Computed properties of Nb4As3N (C2)

This crystal was built from NbP (I41md) by replacing P by N, then replacing 75% of the N by As in an ordered pattern.

How was it computed?
The geometry is from r2SCAN (VASP, 520 eV cutoff) under symmetry constraints. Values from PBE (VASP) and the machine-learned potential PET-MAD-S 1.6 follow a separate relaxation.

Computing times, on virtual CPUs of a shared server
Method | k-points | One run
r2SCAN (VASP) | 10×9×10 | 3.3 min on 16 CPUs
PBE (VASP) | 10×9×10 | 2.8 min on 8 CPUs
PET-MAD-S 1.6 | n/a | under 1 s on 1 CPU
One run is the wall time to compute the 8-atom cell from scratch, at fixed geometry with those k-points, plus any analysis of its bands, orbitals and charges, which differs between methods.

A machine-learned potential finds that this structure, once disturbed, distorts and gains at least 27 meV per atom. The density of states is a broadened average over interpolated bands, and can be 20% or more from the value at the Fermi level itself.

What does the calculation predict?
Property | r2SCAN | PBE | PET-MAD-S 1.6
Formation energy (eV/atom) | −0.623 | −0.504 | −0.633
Volume per atom (Å³) | 16.05 | 16.20 | 16.05
Density of states within 0.4 eV of E_F (states/eV per atom) | 0.23 | 0.29 | n/a

It has no band gap in r2SCAN, and the states at the Fermi level are mainly Nb d.

What is known of its stability?
At 0 K, PET-MAD-S 1.6 finds it unstable, with imaginary vibration at the zone centre (down to 33i cm⁻¹).

Where are the atoms?
{"space_group": "C2 (No. 5)", "abc_angstrom": [4.743, 11.452, 4.729], "angles": [90, 91.23, 90], "sites": [["As", "4c", 0.2376, 0.1668, 0.2582], ["As", "2b", 0, 0.4162, 0.5], ["N", "2a", 0, 0.9125, 0], ["Nb", "4c", 0.2297, 0.7601, 0.2313], ["Nb", "2b", 0, 0.9917, 0.5], ["Nb", "2a", 0, 0.4952, 0]]}